Relaxed structures: Ga3As2P

Films of Ga3As2P with (100) faces were cut to different thicknesses. Each has the bulk's composition, and bare surfaces. Indices refer to the conventional cell of the ordered crystal (I-4m2). On the cubic axes of the simpler crystal in which As and P aren't told apart, (100) is of the type {110}. The in-plane lattice was held at the bulk's, and all atoms relaxed.

Ga3As2P (I-4m2), relaxed in r2SCAN+rVV10:
{"group": "I-4m2", "cell": {"a": 3.945, "c": 16.705}, "sites": [["As", "4f", 0, 0.5, 0.5852], ["Ga", "2b", 0, 0, 0.5], ["Ga", "4e", 0, 0, 0.1705], ["P", "2c", 0, 0.5, 0.25]]}

The (100) surface of Ga3As2P (I-4m2), 4.0 Å film, relaxed in r2SCAN:
12
Lattice="16.7625 0 0 0 3.9577 0 0 0 15.0038" pbc="T T F"
As 7.193 0 5.76
As 0.739 0 5.989
Ga 5.992 1.979 6.446
Ga 2.949 0 6.886
Ga 0.089 1.979 7.224
P 12.372 0 7.486
P 3.991 1.979 7.518
Ga 8.471 0 7.78
Ga 11.33 1.979 8.118
Ga 14.373 0 8.558
As 9.12 1.979 9.015
As 15.574 1.979 9.244

The (100) surface of Ga3As2P (I-4m2), 4.0 Å film, relaxed in PBE:
12
Lattice="16.9658 0 0 0 4.0081 0 0 0 15.0038" pbc="T T F"
As 7.278 0 5.73
As 0.751 0 5.96
Ga 6.057 2.004 6.435
Ga 2.99 0 6.882
Ga 0.092 2.004 7.222
P 12.523 0 7.463
P 4.04 2.004 7.541
Ga 8.575 0 7.782
Ga 11.473 2.004 8.122
Ga 14.54 0 8.569
As 9.234 2.004 9.044
As 15.761 2.004 9.274

The (100) surface of Ga3As2P (I-4m2), 4.0 Å film, relaxed in r2SCAN+rVV10:
12
Lattice="16.7051 0 0 0 3.9447 0 0 0 15.0038" pbc="T T F"
As 7.173 0 5.756
As 0.733 0 5.985
Ga 5.974 1.972 6.452
Ga 2.936 0 6.892
Ga 0.088 1.972 7.225
P 12.331 0 7.471
P 3.978 1.972 7.533
Ga 8.441 0 7.779
Ga 11.289 1.972 8.111
Ga 14.326 0 8.552
As 9.085 1.972 9.019
As 15.525 1.972 9.248

The (100) surface of Ga3As2P (I-4m2), 6.0 Å film, relaxed in r2SCAN:
18
Lattice="16.7625 0 0 0 3.9577 0 0 0 17.0076" pbc="T T F"
As 1.475 0 6.27
As 6.947 0 6.271
P 12.574 0 6.377
Ga 0.234 1.979 6.866
Ga 5.72 1.979 6.898
Ga 11.42 1.979 6.882
Ga 2.623 0 8.504
Ga 8.096 0 8.504
Ga 13.701 0 8.504
P 3.995 1.979 8.504
As 9.577 1.979 8.504
As 15.175 1.979 8.504
Ga 0.234 1.979 10.141
Ga 5.72 1.979 10.11
Ga 11.42 1.979 10.126
P 12.574 0 10.63
As 1.475 0 10.737
As 6.947 0 10.737

The (100) surface of Ga3As2P (I-4m2), 6.0 Å film, relaxed in PBE:
18
Lattice="16.9658 0 0 0 4.0081 0 0 0 17.0076" pbc="T T F"
As 1.501 0 6.235
As 7.033 0 6.236
P 12.734 0 6.348
Ga 0.241 2.004 6.848
Ga 5.787 2.004 6.883
Ga 11.565 2.004 6.866
Ga 2.648 0 8.504
Ga 8.179 0 8.504
Ga 13.855 0 8.504
P 4.039 2.004 8.504
As 9.689 2.004 8.504
As 15.355 2.004 8.504
Ga 5.787 2.004 10.125
Ga 11.565 2.004 10.142
Ga 0.241 2.004 10.159
P 12.734 0 10.659
As 1.501 0 10.772
As 7.033 0 10.771

The (100) surface of Ga3As2P (I-4m2), 6.0 Å film, relaxed in r2SCAN+rVV10:
18
Lattice="16.7051 0 0 0 3.9447 0 0 0 17.0076" pbc="T T F"
As 1.475 0 6.27
As 6.928 0 6.271
P 12.535 0 6.376
Ga 0.232 1.972 6.868
Ga 5.698 1.972 6.899
Ga 11.379 1.972 6.883
Ga 2.609 0 8.504
Ga 8.063 0 8.504
Ga 13.65 0 8.504
P 3.979 1.972 8.504
As 9.543 1.972 8.504
As 15.123 1.972 8.504
Ga 0.232 1.972 10.14
Ga 5.698 1.972 10.109
Ga 11.379 1.972 10.124
P 12.535 0 10.632
As 1.475 0 10.738
As 6.928 0 10.737

The (100) surface of Ga3As2P (I-4m2), 8.0 Å film, relaxed in r2SCAN:
24
Lattice="16.7625 0 0 0 3.9577 0 0 0 19.0114" pbc="T T F"
As 1.519 0 6.313
As 6.876 0 6.264
P 12.608 0 6.341
Ga 11.494 1.979 6.928
Ga 0.318 1.979 6.996
Ga 5.734 1.979 7.047
Ga 8.204 0 8.343
Ga 13.803 0 8.383
Ga 2.705 0 8.48
As 9.646 1.979 8.481
P 4.045 1.979 8.647
As 15.241 1.979 8.557
P 12.427 0 10.365
As 1.265 0 10.53
As 6.86 0 10.454
Ga 11.087 1.979 10.531
Ga 5.422 1.979 10.629
Ga 16.585 1.979 10.668
Ga 8.7 0 12.015
Ga 14.115 0 11.965
Ga 3.113 0 12.084
P 4.227 1.979 12.67
As 9.9 1.979 12.698
As 15.258 1.979 12.748

The (100) surface of Ga3As2P (I-4m2), 8.0 Å film, relaxed in PBE:
24
Lattice="16.9658 0 0 0 4.0081 0 0 0 19.0114" pbc="T T F"
As 6.958 0 6.217
As 1.545 0 6.264
P 12.763 0 6.296
Ga 11.637 2.004 6.898
Ga 0.326 2.004 6.968
Ga 5.803 2.004 7.028
Ga 8.299 0 8.325
Ga 13.963 0 8.364
Ga 2.74 0 8.464
As 9.763 2.004 8.474
As 15.422 2.004 8.547
P 4.093 2.004 8.643
P 12.576 0 10.369
As 1.28 0 10.538
As 6.939 0 10.464
Ga 11.222 2.004 10.547
Ga 5.481 2.004 10.647
Ga 16.782 2.004 10.686
Ga 8.809 0 12.044
Ga 14.286 0 11.984
Ga 3.154 0 12.113
P 4.28 2.004 12.715
As 10.028 2.004 12.747
As 15.441 2.004 12.794

The (100) surface of Ga3As2P (I-4m2), 8.0 Å film, relaxed in r2SCAN+rVV10:
24
Lattice="16.7051 0 0 0 3.9447 0 0 0 19.0114" pbc="T T F"
As 1.522 0 6.314
As 6.853 0 6.264
P 12.568 0 6.338
Ga 11.453 1.972 6.931
Ga 0.321 1.972 7.002
Ga 5.712 1.972 7.053
Ga 8.171 0 8.344
Ga 13.754 0 8.381
Ga 2.693 0 8.484
As 9.611 1.972 8.484
As 15.189 1.972 8.56
P 4.03 1.972 8.654
P 12.383 0 10.357
As 1.258 0 10.527
As 6.837 0 10.452
Ga 11.046 1.972 10.527
Ga 5.402 1.972 10.631
Ga 16.523 1.972 10.667
Ga 8.673 0 12.01
Ga 14.065 0 11.959
Ga 3.101 0 12.08
P 4.215 1.972 12.673
As 9.874 1.972 12.697
As 15.206 1.972 12.747

The (100) surface of Ga3As2P (I-4m2), 10.0 Å film, relaxed in r2SCAN:
30
Lattice="16.7625 0 0 0 3.9577 0 0 0 21.0151" pbc="T T F"
As 1.511 0 6.289
As 6.982 0 6.296
P 12.635 0 6.428
Ga 0.31 1.979 6.957
Ga 5.811 1.979 7.02
Ga 11.515 1.979 6.971
Ga 2.727 0 8.448
Ga 8.224 0 8.438
Ga 13.797 0 8.499
As 9.662 1.979 8.514
As 15.235 1.979 8.525
P 4.061 1.979 8.554
As 1.359 0 10.508
As 6.866 0 10.508
P 12.483 0 10.508
Ga 5.414 1.979 10.508
Ga 11.121 1.979 10.508
Ga 16.681 1.979 10.508
Ga 13.797 0 12.517
P 4.061 1.979 12.461
As 9.662 1.979 12.501
As 15.235 1.979 12.49
Ga 2.727 0 12.568
Ga 8.224 0 12.577
Ga 5.811 1.979 13.996
Ga 11.515 1.979 14.044
Ga 0.31 1.979 14.058
P 12.635 0 14.587
As 1.511 0 14.726
As 6.982 0 14.719

The (100) surface of Ga3As2P (I-4m2), 10.0 Å film, relaxed in PBE:
30
Lattice="16.9658 0 0 0 4.0081 0 0 0 21.0151" pbc="T T F"
As 1.535 0 6.228
As 7.065 0 6.236
P 12.798 0 6.378
Ga 0.316 2.004 6.915
Ga 11.662 2.004 6.931
Ga 5.88 2.004 6.984
Ga 2.759 0 8.418
Ga 8.318 0 8.408
Ga 13.958 0 8.477
P 4.107 2.004 8.532
As 9.778 2.004 8.488
As 15.417 2.004 8.502
As 1.38 0 10.508
As 6.947 0 10.508
P 12.631 0 10.508
Ga 5.476 2.004 10.508
Ga 11.257 2.004 10.508
Ga 16.886 2.004 10.508
Ga 13.958 0 12.538
P 4.107 2.004 12.483
As 9.778 2.004 12.527
As 15.417 2.004 12.514
Ga 2.759 0 12.597
Ga 8.318 0 12.607
Ga 5.88 2.004 14.032
Ga 0.316 2.004 14.1
Ga 11.662 2.004 14.084
P 12.798 0 14.638
As 1.535 0 14.787
As 7.065 0 14.779

The (100) surface of Ga3As2P (I-4m2), 10.0 Å film, relaxed in r2SCAN+rVV10:
30
Lattice="16.7051 0 0 0 3.9447 0 0 0 21.0151" pbc="T T F"
As 1.51 0 6.293
As 6.964 0 6.3
P 12.597 0 6.43
Ga 0.309 1.972 6.965
Ga 5.792 1.972 7.026
Ga 11.475 1.972 6.977
Ga 8.193 0 8.443
Ga 2.715 0 8.452
Ga 13.747 0 8.504
As 9.628 1.972 8.52
As 15.182 1.972 8.53
P 4.046 1.972 8.559
As 1.354 0 10.508
As 6.842 0 10.508
P 12.438 0 10.508
Ga 5.394 1.972 10.508
Ga 11.08 1.972 10.508
Ga 16.622 1.972 10.508
Ga 13.747 0 12.512
P 4.046 1.972 12.456
As 9.628 1.972 12.495
As 15.182 1.972 12.485
Ga 2.715 0 12.563
Ga 8.193 0 12.572
Ga 5.792 1.972 13.989
Ga 11.475 1.972 14.038
Ga 0.309 1.972 14.05
P 12.597 0 14.585
As 1.51 0 14.722
As 6.964 0 14.715
